Relaxed structures: CrRh6Pd

In CrRh6Pd, a fraction x of the Rh atoms was replaced by Ir. Every composition used one cell of 16 atoms with 12 of these sites, and the atoms and the lattice relaxed.

CrRh6Pd (P4/mmm), spin-polarized, relaxed in r2SCAN (VASP) (doubtful):
{"group": "P4/mmm", "cell": {"a": 3.81, "c": 7.627}, "sites": [["Cr", "1a", 0, 0, 0], ["Pd", "1b", 0, 0, 0.5], ["Rh", "1c", 0.5, 0.5, 0], ["Rh", "1d", 0.5, 0.5, 0.5], ["Rh", "4i", 0, 0.5, 0.2436]]}

CrRh6Pd (P4/mmm), spin-polarized, relaxed in PBEsol (VASP):
{"group": "P4/mmm", "cell": {"a": 3.769, "c": 7.529}, "sites": [["Cr", "1a", 0, 0, 0], ["Pd", "1b", 0, 0, 0.5], ["Rh", "1c", 0.5, 0.5, 0], ["Rh", "1d", 0.5, 0.5, 0.5], ["Rh", "4i", 0, 0.5, 0.2404]]}

Cr2Ir3Rh9Pd2 (Fmm2), spin-polarized, relaxed in PBEsol (VASP):
{"group": "Fmm2", "cell": {"a": 7.553, "b": 7.563, "c": 15.079}, "sites": [["Cr", "8c", 0, 0.2478, 0.7505], ["Ir", "4a", 0, 0, 0.6295], ["Ir", "8b", 0.25, 0.25, 0.3702], ["Pd", "8c", 0, 0.2493, 0.0001], ["Rh", "4a", 0, 0, 0.13], ["Rh", "4a", 0, 0, 0.3697], ["Rh", "4a", 0, 0, 0.8698], ["Rh", "8b", 0.25, 0.25, 0.1301], ["Rh", "8d", 0.2488, 0, 0.4998], ["Rh", "8d", 0.2496, 0, 0.7498]]}

CrIr4Rh2Pd (P-4m2), spin-polarized, relaxed in r2SCAN (VASP):
{"group": "P-4m2", "cell": {"a": 3.826, "c": 7.657}, "sites": [["Cr", "1a", 0, 0, 0], ["Ir", "1b", 0.5, 0.5, 0], ["Ir", "1c", 0.5, 0.5, 0.5], ["Ir", "2g", 0, 0.5, 0.7566], ["Pd", "1d", 0, 0, 0.5], ["Rh", "2g", 0, 0.5, 0.2429]]}

CrIr5RhPd (P4/mmm), spin-polarized, relaxed in r2SCAN (VASP):
{"group": "P4/mmm", "cell": {"a": 3.829, "c": 7.681}, "sites": [["Cr", "1a", 0, 0, 0], ["Ir", "1d", 0.5, 0.5, 0.5], ["Ir", "4i", 0, 0.5, 0.243], ["Pd", "1b", 0, 0, 0.5], ["Rh", "1c", 0.5, 0.5, 0]]}

CrIr5RhPd (P4/mmm), spin-polarized, relaxed in PBEsol (VASP):
{"group": "P4/mmm", "cell": {"a": 3.799, "c": 7.591}, "sites": [["Cr", "1a", 0, 0, 0], ["Ir", "1d", 0.5, 0.5, 0.5], ["Ir", "4i", 0, 0.5, 0.2402], ["Pd", "1b", 0, 0, 0.5], ["Rh", "1c", 0.5, 0.5, 0]]}

CrIr6Pd (P4/mmm), spin-polarized, relaxed in r2SCAN (VASP):
{"group": "P4/mmm", "cell": {"a": 3.834, "c": 7.689}, "sites": [["Cr", "1a", 0, 0, 0], ["Ir", "1c", 0.5, 0.5, 0], ["Ir", "1d", 0.5, 0.5, 0.5], ["Ir", "4i", 0, 0.5, 0.2427], ["Pd", "1b", 0, 0, 0.5]]}

CrIr6Pd (P4/mmm), spin-polarized, relaxed in PBEsol (VASP):
{"group": "P4/mmm", "cell": {"a": 3.804, "c": 7.616}, "sites": [["Cr", "1a", 0, 0, 0], ["Ir", "1c", 0.5, 0.5, 0], ["Ir", "1d", 0.5, 0.5, 0.5], ["Ir", "4i", 0, 0.5, 0.2405], ["Pd", "1b", 0, 0, 0.5]]}
